Relaxed structures: RuFeCTe

Sheets with different numbers of (010) layers were taken from layered RuFeCTe, stacked as in the bulk. Indices refer to the conventional cell of the ordered crystal (Pmn21). Each sheet stands free in vacuum, and its atoms and in-plane lattice relaxed.

RuFeCTe (Pmn21), spin-polarized, relaxed in PBE+D3(BJ) (VASP):
{"group": "Pmn2_1", "cell": {"a": 2.938, "b": 8.085, "c": 5.246}, "sites": [["C", "2a", 0, 0.4335, 0.7343], ["Fe", "2a", 0, 0.6246, 0.9907], ["Ru", "2a", 0, 0.6339, 0.4909], ["Te", "2a", 0, 0.1419, 0.2841]]}

A sheet of RuFeCTe (Pmn21), 1 layer, spin-polarized, relaxed in PBE+D3(BJ) (VASP):
8
Lattice="5.2208 0 0 0 2.9507 0 0 0 18.7655" pbc="T T F"
Te 3.746 0 6.474
Ru 0.043 1.475 8.307
Fe 2.66 1.475 8.363
C 1.382 0 8.839
C 3.992 1.475 9.927
Fe 0.049 0 10.402
Ru 2.654 0 10.458
Te 1.136 1.475 12.292

A sheet of RuFeCTe (Pmn21), 2 layers, spin-polarized, relaxed in PBE+D3(BJ) (VASP):
16
Lattice="5.2321 0 0 0 2.9465 0 0 0 27.1594" pbc="T T F"
Te 3.751 0 6.622
Ru 0.045 1.473 8.446
Fe 2.665 1.473 8.511
C 1.386 0 8.985
C 4.006 1.473 10.068
Fe 0.048 0 10.534
Ru 2.664 0 10.604
Te 1.132 1.473 12.418
Te 3.748 0 14.741
Ru 0.048 1.473 16.555
Fe 2.664 1.473 16.625
C 1.39 0 17.091
C 4.002 1.473 18.174
Fe 0.049 0 18.648
Ru 2.661 0 18.713
Te 1.135 1.473 20.538
